Cubic AgCuAl2 from first principles

AgCuAl2 was modelled from RhCuAl2 (Fm-3m; itself made from RuRhAl2 by substitution) by replacing Rh by Ag.

How was it computed?
We optimised the atoms and lattice with plane-wave PBEsol, keeping the symmetry. For comparison we relaxed it with the machine-learned potential PET-OMat-S.

Computing times, on virtual CPUs of a shared Intel Xeon (Granite Rapids) server
Method | k-points | One run
PBEsol | 10×10×10 | 10 s on 1 CPU
r2SCAN | 10×10×10 | 8.3 s on 1 CPU
PET-OMat-S | n/a | under 1 s on 1 CPU
One run is the wall time to compute the 4-atom cell from scratch, at fixed geometry with those k-points, plus any analysis of its bands, orbitals and charges, which differs between methods.

A machine-learned potential finds that this structure, once disturbed, distorts and gains at least 53 meV per atom. PBEsol: This metal's shear constants change too much with the k-mesh or smearing to give. The plasma energy is the unscreened one, from the bands' slopes on the Fermi surface, which was sampled on a fine grid of its own, and not on the k-mesh. It is not the plasmon's energy, which is shifted by transitions between bands. Among metals that have been measured, Drude fits to optical data mostly come within 10% of such values for simple and noble metals. They are up to about 40% lower for transition metals and their compounds, and lower still for strongly correlated ones. The product ρλ of resistivity and mean free path follows from the Fermi surface alone, which was sampled on a fine grid of its own, and not on the k-mesh. It assumes one mean free path λ for all electrons, and gives neither ρ nor λ by itself. The smaller it is, the less resistivity a thin film's or wire's surfaces add. As a guide to real films it is rough: among metals that have been measured, fits to resistivity against thickness match it for some, and are larger for most, at times tenfold.

Where are the atoms?
The crystal is cubic (Fm-3m). Its primitive cell in fractional coordinates:
a, b, c = 4.355, 4.355, 4.355 Å; α, β, γ = 60°, 60°, 60°
Al 0.75 0.75 0.75
Al 0.25 0.25 0.25
Cu 0 0 0
Ag 0.5 0.5 0.5

What does the calculation predict?
Property | PBEsol | PET-OMat-S
Formation energy (eV/atom) | −0.033 | −0.015
Volume per atom (Å³) | 14.60 | 14.96
Drude plasma energy (mean over directions), in eV | 7.60 | n/a
Resistivity times mean free path, ρλ (mean over directions), in 10⁻¹⁶ Ω m² | 8.47 | n/a

It has no band gap in PBEsol, and the states at the Fermi level are mainly Al s and Al p.

What is known of its stability?
At 0 K, PBEsol finds it unstable against strain.